Relaxed structures: SrZrGaSb

Films of SrZrGaSb with (010) faces were cut to different thicknesses. Each has the bulk's composition, and bare surfaces. Indices refer to the conventional cell of the ordered crystal (Amm2). The in-plane lattice was held at the bulk's, and all atoms relaxed.

The (010) surface of SrZrGaSb (Amm2), 4.2 Å film, relaxed in PBE (VASP):
8
Lattice="12.9863 0 0 0 4.0359 0 0 0 15.1089" pbc="T T F"
Sb 0.543 0 5.727
Ga 11.836 2.018 6.395
Sr 8.38 2.018 6.906
Zr 5.213 0 6.99
Zr 11.706 0 8.118
Sr 1.887 2.018 8.203
Ga 5.343 2.018 8.714
Sb 7.036 0 9.382

The (010) surface of SrZrGaSb (Amm2), 6.3 Å film, relaxed in PBE (VASP):
12
Lattice="12.9863 0 0 0 4.0359 0 0 0 17.2178" pbc="T T F"
Sr 8.575 2.018 6.052
Sb 0.28 0 6.204
Ga 11.676 2.018 6.849
Zr 5.663 0 7.144
Sb 8.162 0 8.609
Zr 11.103 0 8.609
Sr 1.587 2.018 8.609
Ga 4.678 2.018 8.609
Zr 5.663 0 10.074
Ga 11.676 2.018 10.369
Sb 0.28 0 11.013
Sr 8.575 2.018 11.166

The (010) surface of SrZrGaSb (Amm2), 8.4 Å film, relaxed in PBE (VASP):
16
Lattice="12.9863 0 0 0 4.0359 0 0 0 19.3267" pbc="T T F"
Sb 0.033 0 5.926
Sr 8.423 2.018 6.5
Zr 5.414 0 6.813
Ga 11.692 2.018 7.02
Sr 2.059 2.018 7.906
Ga 5.302 2.018 8.612
Zr 11.452 0 8.819
Sb 7.57 0 8.947
Sb 1.077 0 10.379
Zr 4.959 0 10.508
Ga 11.795 2.018 10.714
Sr 8.552 2.018 11.42
Ga 5.199 2.018 12.307
Zr 11.907 0 12.514
Sr 1.93 2.018 12.826
Sb 6.526 0 13.401
